Relaxed structures: VMo2C2

Films of VMo2C2 with (11-20) faces were cut to different thicknesses. Each has the bulk's composition, and bare surfaces. Indices refer to the conventional cell of the ordered crystal (R-3m). The in-plane lattice was held at the bulk's, and all atoms relaxed.

The (11-20) surface of VMo2C2 (R-3m), 5.9 Å film, relaxed in r2SCAN:
20
Lattice="7.4119 0.0032 0 -1.1928 5.0051 0 0 0 17.4317" pbc="T T F"
C 6.003 0.671 6.422
C 0.216 4.338 6.422
Mo 2.263 1.134 6.687
V -0.596 2.503 6.697
Mo 3.956 3.874 6.687
V 0 0 7.873
Mo 4.617 1.215 7.908
C 0.803 1.892 7.918
C 5.416 3.116 7.918
Mo 1.602 3.794 7.908
C 6.013 0.614 9.514
Mo 2.199 1.291 9.524
Mo 4.02 3.717 9.524
C 0.206 4.395 9.514
V -0.596 2.503 9.558
V 0 0 10.734
Mo 4.552 1.372 10.744
Mo 1.667 3.637 10.744
C 0.813 1.835 11.009
C 5.406 3.173 11.009

The (11-20) surface of VMo2C2 (R-3m), 5.9 Å film, relaxed in PBEsol:
20
Lattice="7.3636 0.0025 0 -1.1855 4.9745 0 0 0 17.4317" pbc="T T F"
C 5.966 0.64 6.432
C 0.212 4.337 6.432
Mo 2.217 1.153 6.67
V -0.593 2.487 6.696
Mo 3.961 3.824 6.67
Mo 4.593 1.177 7.936
C 0.796 1.89 7.937
C 5.382 3.087 7.937
Mo 1.586 3.8 7.936
V 0 0 7.961
C 5.975 0.6 9.495
Mo 2.178 1.313 9.496
V -0.593 2.487 9.471
Mo 4 3.664 9.496
C 0.203 4.377 9.495
V 0 0 10.736
Mo 4.554 1.336 10.762
Mo 1.625 3.641 10.762
C 0.805 1.85 11
C 5.374 3.127 11

The (11-20) surface of VMo2C2 (R-3m), 7.4 Å film, relaxed in r2SCAN:
25
Lattice="7.4119 0.0032 0 -1.1928 5.0051 0 0 0 18.9089" pbc="T T F"
C 5.983 0.663 6.409
C 0.236 4.345 6.409
Mo 2.251 1.128 6.66
V -0.596 2.503 6.691
Mo 3.968 3.881 6.66
Mo 4.596 1.195 7.95
C 0.792 1.899 7.912
C 5.427 3.109 7.912
Mo 1.623 3.814 7.95
V 0 0 7.953
C 6.011 0.605 9.454
Mo 2.119 1.307 9.454
V -0.596 2.503 9.454
Mo 4.1 3.701 9.454
C 0.208 4.403 9.454
V 0 0 10.956
Mo 4.596 1.195 10.959
C 0.792 1.899 10.997
C 5.427 3.109 10.997
Mo 1.623 3.814 10.959
Mo 2.251 1.128 12.248
V -0.596 2.503 12.218
Mo 3.968 3.881 12.248
C 5.983 0.663 12.5
C 0.236 4.345 12.5

The (11-20) surface of VMo2C2 (R-3m), 7.4 Å film, relaxed in PBEsol:
25
Lattice="7.3636 0.0025 0 -1.1855 4.9745 0 0 0 18.9089" pbc="T T F"
C 5.946 0.646 6.421
C 0.232 4.331 6.421
Mo 2.216 1.139 6.662
V -0.593 2.487 6.702
Mo 3.962 3.838 6.662
C 0.789 1.892 7.933
C 5.39 3.085 7.933
V 0 0 7.986
Mo 4.581 1.173 7.968
Mo 1.597 3.804 7.968
C 5.972 0.593 9.454
Mo 2.12 1.319 9.454
V -0.593 2.487 9.454
Mo 4.058 3.658 9.454
C 0.206 4.384 9.454
V 0 0 10.923
Mo 4.581 1.173 10.941
Mo 1.597 3.804 10.941
C 0.789 1.892 10.975
C 5.39 3.085 10.975
Mo 2.216 1.139 12.247
V -0.593 2.487 12.207
Mo 3.962 3.838 12.247
C 5.946 0.646 12.488
C 0.232 4.331 12.488

The (11-20) surface of VMo2C2 (R-3m), 8.9 Å film, relaxed in r2SCAN:
30
Lattice="7.4119 0.0032 0 -1.1928 5.0051 0 0 0 20.3861" pbc="T T F"
C 5.991 0.667 6.394
C 0.228 4.341 6.394
Mo 2.233 1.133 6.656
V -0.596 2.503 6.689
Mo 3.986 3.875 6.656
Mo 4.607 1.175 7.919
C 0.797 1.91 7.909
C 5.422 3.098 7.909
Mo 1.613 3.833 7.919
V 0 0 7.965
C 6.026 0.581 9.447
V -0.596 2.503 9.448
C 0.193 4.427 9.447
Mo 2.152 1.338 9.463
Mo 4.067 3.67 9.463
V 0 0 10.938
Mo 4.664 1.168 10.923
C 0.79 1.925 10.939
C 5.429 3.083 10.939
Mo 1.555 3.84 10.923
V -0.596 2.503 12.421
C 6.019 0.596 12.477
Mo 2.209 1.331 12.467
Mo 4.01 3.677 12.467
C 0.2 4.413 12.477
V 0 0 13.697
Mo 4.582 1.373 13.73
Mo 1.637 3.636 13.73
C 0.824 1.839 13.992
C 5.395 3.17 13.992

The (11-20) surface of VMo2C2 (R-3m), 8.9 Å film, relaxed in PBEsol:
30
Lattice="7.3636 0.0025 0 -1.1855 4.9745 0 0 0 20.3861" pbc="T T F"
C 5.953 0.649 6.411
C 0.225 4.328 6.411
Mo 2.207 1.142 6.664
V -0.593 2.487 6.707
Mo 3.972 3.835 6.664
C 0.794 1.9 7.932
C 5.385 3.077 7.932
V 0 0 7.981
Mo 4.59 1.158 7.95
Mo 1.588 3.819 7.95
C 5.988 0.574 9.449
C 0.19 4.403 9.449
Mo 2.141 1.339 9.466
V -0.593 2.487 9.459
Mo 4.037 3.638 9.466
V 0 0 10.927
Mo 4.63 1.151 10.92
C 0.783 1.916 10.937
C 5.395 3.061 10.937
Mo 1.548 3.826 10.92
Mo 2.181 1.332 12.436
V -0.593 2.487 12.405
Mo 3.997 3.645 12.436
C 5.977 0.59 12.454
C 0.201 4.387 12.454
V 0 0 13.679
Mo 4.564 1.348 13.722
Mo 1.614 3.629 13.722
C 0.818 1.841 13.975
C 5.361 3.136 13.975

The (11-20) surface of VMo2C2 (R-3m), 10.3 Å film, relaxed in r2SCAN:
35
Lattice="7.4119 0.0032 0 -1.1928 5.0051 0 0 0 21.8634" pbc="T T F"
C 5.984 0.669 6.379
C 0.235 4.34 6.379
Mo 2.225 1.132 6.647
Mo 3.994 3.876 6.647
V -0.596 2.503 6.683
Mo 4.621 1.162 7.921
C 0.797 1.911 7.902
C 5.422 3.098 7.902
Mo 1.598 3.846 7.921
V 0 0 7.992
C 6.024 0.581 9.441
Mo 2.154 1.347 9.448
V -0.596 2.503 9.449
Mo 4.066 3.661 9.448
C 0.195 4.428 9.441
V 0 0 10.932
Mo 4.675 1.14 10.932
C 0.77 1.94 10.932
C 5.449 3.068 10.932
Mo 1.544 3.868 10.932
C 6.024 0.581 12.423
Mo 2.154 1.347 12.415
V -0.596 2.503 12.414
Mo 4.066 3.661 12.415
C 0.195 4.428 12.423
V 0 0 13.871
Mo 4.621 1.162 13.942
Mo 1.598 3.846 13.942
C 0.797 1.911 13.961
C 5.422 3.098 13.961
Mo 2.225 1.132 15.216
V -0.596 2.503 15.18
Mo 3.994 3.876 15.216
C 5.984 0.669 15.484
C 0.235 4.34 15.484

The (11-20) surface of VMo2C2 (R-3m), 10.3 Å film, relaxed in PBEsol:
35
Lattice="7.3636 0.0025 0 -1.1855 4.9745 0 0 0 21.8634" pbc="T T F"
C 5.946 0.647 6.406
C 0.233 4.33 6.406
Mo 2.197 1.147 6.66
V -0.593 2.487 6.706
Mo 3.981 3.83 6.66
C 0.793 1.903 7.932
C 5.385 3.074 7.932
V 0 0 8.009
Mo 4.6 1.146 7.954
Mo 1.579 3.831 7.954
C 5.987 0.574 9.449
C 0.191 4.403 9.449
Mo 2.142 1.345 9.46
V -0.593 2.487 9.455
Mo 4.036 3.632 9.46
V 0 0 10.932
Mo 4.645 1.129 10.932
C 0.764 1.929 10.932
C 5.414 3.048 10.932
Mo 1.533 3.848 10.932
C 5.987 0.574 12.415
Mo 2.142 1.345 12.403
V -0.593 2.487 12.408
Mo 4.036 3.632 12.403
C 0.191 4.403 12.415
V 0 0 13.855
Mo 4.6 1.146 13.909
C 0.793 1.903 13.932
C 5.385 3.074 13.932
Mo 1.579 3.831 13.909
Mo 2.197 1.147 15.204
V -0.593 2.487 15.158
Mo 3.981 3.83 15.204
C 5.946 0.647 15.457
C 0.233 4.33 15.457
